Relaxed structures: Ga3Bi

Films of Ga3Bi with (10-10) faces were cut to different thicknesses. Each has the bulk's composition, and bare surfaces. The in-plane lattice was held at the bulk's, and all atoms relaxed.

The (10-10) surface of Ga3Bi (P63/mmc), 5.7 Å film, relaxed in PBEsol (GPAW):
8
Lattice="6.5539 0 0 0 4.6808 0 0 0 16.797" pbc="T T F"
Bi 0 1.17 6.536
Ga 3.277 1.17 6.929
Ga 1.552 3.511 7.572
Ga 5.002 3.511 7.572
Ga 1.552 1.17 9.225
Ga 5.002 1.17 9.225
Ga 3.277 3.511 9.868
Bi 0 3.511 10.261

The (10-10) surface of Ga3Bi (P63/mmc), 11.4 Å film, relaxed in PBEsol (GPAW):
16
Lattice="6.5539 0 0 0 4.6808 0 0 0 22.4925" pbc="T T F"
Bi 0 1.17 6.57
Ga 3.277 1.17 7.169
Ga 1.609 3.511 7.526
Ga 4.945 3.511 7.526
Ga 1.494 1.17 9.334
Ga 5.06 1.17 9.334
Ga 3.277 3.511 9.823
Bi 0 3.511 10.517
Bi 3.277 1.17 11.975
Ga 0 1.17 12.669
Ga 1.783 3.511 13.159
Ga 4.771 3.511 13.159
Ga 1.668 1.17 14.967
Ga 4.886 1.17 14.967
Ga 0 3.511 15.323
Bi 3.277 3.511 15.922

The (10-10) surface of Ga3Bi (P63/mmc), 17.1 Å film, relaxed in PBEsol (GPAW):
24
Lattice="6.5539 0 0 0 4.6808 0 0 0 28.188" pbc="T T F"
Bi 0 1.17 6.654
Ga 3.277 1.17 7.212
Ga 1.602 3.511 7.607
Ga 4.952 3.511 7.607
Ga 1.522 1.17 9.405
Ga 5.032 1.17 9.405
Ga 3.277 3.511 9.896
Bi 0 3.511 10.511
Bi 3.277 1.17 12.044
Ga 0 1.17 12.744
Ga 1.713 3.511 13.17
Ga 4.841 3.511 13.17
Ga 1.713 1.17 15.018
Ga 4.841 1.17 15.018
Ga 0 3.511 15.444
Bi 3.277 3.511 16.144
Bi 0 1.17 17.677
Ga 3.277 1.17 18.292
Ga 1.522 3.511 18.783
Ga 5.032 3.511 18.783
Ga 1.602 1.17 20.581
Ga 4.952 1.17 20.581
Ga 3.277 3.511 20.976
Bi 0 3.511 21.534
